Relaxed structures: Hf4S7Se

Sheets with different numbers of (100) layers were taken from layered Hf4S7Se, stacked as in the bulk. Indices refer to the conventional cell of the ordered crystal (Cm). On the hexagonal axes of the simpler crystal in which S and Se aren't told apart, (100) is of the type {0001}. Each sheet stands free in vacuum, and its atoms and in-plane lattice relaxed.

Hf4S7Se (Cm), relaxed in r2SCAN+D3(BJ):
{"group": "Cm", "cell": {"a": 13.449, "b": 3.645, "c": 12.621, "beta": 118.01}, "sites": [["Hf", "2a", 0.0001, 0.5, 0.7494], ["Hf", "2a", 0.0009, 0, 0.9987], ["Hf", "2a", 0.0017, 0, 0.5016], ["Hf", "2a", 0.0034, 0.5, 0.2534], ["S", "2a", 0.1202, 0.5, 0.1435], ["S", "2a", 0.1207, 0, 0.8925], ["S", "2a", 0.1223, 0.5, 0.6452], ["S", "2a", 0.1226, 0, 0.3951], ["S", "2a", 0.3798, 0.5, 0.6059], ["S", "2a", 0.38, 0, 0.8554], ["S", "2a", 0.3816, 0, 0.3589], ["Se", "2a", 0.3667, 0.5, 0.1005]]}

Hf4S7Se (Cm), relaxed in rVV10:
{"group": "Cm", "cell": {"a": 13.437, "b": 3.684, "c": 12.754, "beta": 118.39}, "sites": [["Hf", "2a", 0.0009, 0, 0.9986], ["Hf", "2a", 0.0017, 0, 0.5016], ["Hf", "2a", 0.0045, 0.5, 0.254], ["Hf", "2a", 0.4996, 0, 0.7491], ["S", "2a", 0.1224, 0, 0.8932], ["S", "2a", 0.1225, 0.5, 0.1445], ["S", "2a", 0.1244, 0.5, 0.6464], ["S", "2a", 0.1253, 0, 0.3968], ["S", "2a", 0.3773, 0.5, 0.6044], ["S", "2a", 0.3777, 0, 0.8543], ["S", "2a", 0.3798, 0, 0.3577], ["Se", "2a", 0.3641, 0.5, 0.0993]]}

Hf4S7Se (Cm), relaxed in r2SCAN+rVV10:
{"group": "Cm", "cell": {"a": 13.451, "b": 3.646, "c": 12.624, "beta": 118.02}, "sites": [["Hf", "2a", 0.4966, 0, 0.7466], ["Hf", "2a", 0.4983, 0.5, 0.4985], ["Hf", "2a", 0.4991, 0.5, 0.0013], ["Hf", "2a", 0.4999, 0, 0.2506], ["S", "2a", 0.1186, 0.5, 0.6412], ["S", "2a", 0.1201, 0.5, 0.1447], ["S", "2a", 0.1204, 0, 0.3942], ["S", "2a", 0.3773, 0.5, 0.6047], ["S", "2a", 0.3775, 0, 0.3547], ["S", "2a", 0.3791, 0.5, 0.1074], ["S", "2a", 0.3796, 0, 0.8564], ["Se", "2a", 0.1334, 0, 0.8996]]}

A sheet of Hf4S7Se (Cm), 1 layer, relaxed in r2SCAN+D3(BJ):
12
Lattice="3.6545 0 0 0 12.6417 0 0 0 16.0876" pbc="T T F"
S 0 2.101 6.517
S 1.827 5.273 6.511
S 0 8.442 6.558
S 1.827 11.576 6.574
Hf 1.827 3.167 7.936
Hf 0 0.023 7.975
Hf 0 6.311 7.955
Hf 1.827 9.462 7.984
S 1.827 1.087 9.392
S 0 4.207 9.373
S 1.827 7.338 9.392
Se 0 10.543 9.603

A sheet of Hf4S7Se (Cm), 1 layer, relaxed in rVV10:
12
Lattice="3.6894 0 0 0 12.7587 0 0 0 16.0876" pbc="T T F"
S 0 2.122 6.498
S 1.845 5.322 6.494
S 0 8.52 6.54
S 1.845 11.683 6.554
Hf 1.845 3.196 7.934
Hf 0 0.023 7.972
Hf 0 6.369 7.957
Hf 1.845 9.55 7.979
S 1.845 1.096 9.407
S 0 4.244 9.39
S 1.845 7.407 9.409
Se 0 10.642 9.633

A sheet of Hf4S7Se (Cm), 1 layer, relaxed in r2SCAN+rVV10:
12
Lattice="3.6515 0 0 0 12.63 0 0 0 16.0876" pbc="T T F"
S 0 2.1 6.517
S 1.826 5.268 6.511
S 0 8.434 6.556
S 1.826 11.566 6.572
Hf 1.826 3.164 7.937
Hf 0 0.022 7.975
Hf 0 6.305 7.955
Hf 1.826 9.454 7.983
S 1.826 1.085 9.393
S 0 4.203 9.375
S 1.826 7.332 9.393
Se 0 10.533 9.603

A sheet of Hf4S7Se (Cm), 2 layers, relaxed in r2SCAN+D3(BJ):
24
Lattice="3.6509 0 0 0 12.6304 0 0 0 21.9986" pbc="T T F"
S 0 2.115 6.509
S 1.825 5.262 6.514
S 0 8.411 6.518
S 1.825 11.571 6.529
Hf 0 0.022 7.938
Hf 1.825 3.162 7.944
Hf 1.825 9.451 7.93
Hf 0 6.304 7.954
S 1.825 1.068 9.372
S 0 4.205 9.381
S 1.825 7.348 9.377
Se 0 10.525 9.544
S 0 2.095 12.441
S 1.825 5.271 12.47
S 0 8.413 12.505
S 1.825 11.576 12.473
Hf 0 0.005 13.893
Hf 1.825 3.145 13.873
Hf 0 6.292 13.897
Hf 1.825 9.491 13.916
S 1.825 1.057 15.319
S 0 4.174 15.309
S 0 10.55 15.338
Se 1.825 7.361 15.526

A sheet of Hf4S7Se (Cm), 2 layers, relaxed in rVV10:
24
Lattice="3.6879 0 0 0 12.7545 0 0 0 21.9986" pbc="T T F"
S 0 2.141 6.505
S 1.844 5.314 6.513
S 0 8.49 6.509
S 1.844 11.687 6.518
Hf 0 0.023 7.944
Hf 1.844 9.545 7.93
Hf 1.844 3.194 7.959
Hf 0 6.366 7.971
S 1.844 1.076 9.401
S 0 4.246 9.416
S 1.844 7.425 9.408
Se 0 10.628 9.58
S 0 2.112 12.409
S 1.844 5.322 12.434
S 1.844 11.691 12.446
S 0 8.497 12.474
Hf 0 0.005 13.884
Hf 1.844 3.175 13.86
Hf 0 6.353 13.876
Hf 1.844 9.583 13.907
S 1.844 1.069 15.326
S 0 4.215 15.311
S 0 10.652 15.346
Se 1.844 7.43 15.543

A sheet of Hf4S7Se (Cm), 2 layers, relaxed in r2SCAN+rVV10:
24
Lattice="3.6498 0 0 0 12.6247 0 0 0 21.9986" pbc="T T F"
S 0 2.114 6.507
S 1.825 5.259 6.511
S 0 8.408 6.515
S 1.825 11.566 6.527
Hf 0 0.021 7.937
Hf 1.825 3.16 7.943
Hf 1.825 9.447 7.928
Hf 0 6.301 7.952
S 1.825 1.066 9.373
S 0 4.203 9.381
S 1.825 7.345 9.377
Se 0 10.52 9.544
S 0 2.095 12.442
S 1.825 5.269 12.469
S 0 8.41 12.503
S 1.825 11.572 12.472
Hf 0 0.006 13.894
Hf 1.825 3.144 13.876
Hf 0 6.289 13.898
Hf 1.825 9.487 13.917
S 1.825 1.056 15.322
S 0 4.173 15.313
S 0 10.545 15.34
Se 1.825 7.358 15.527
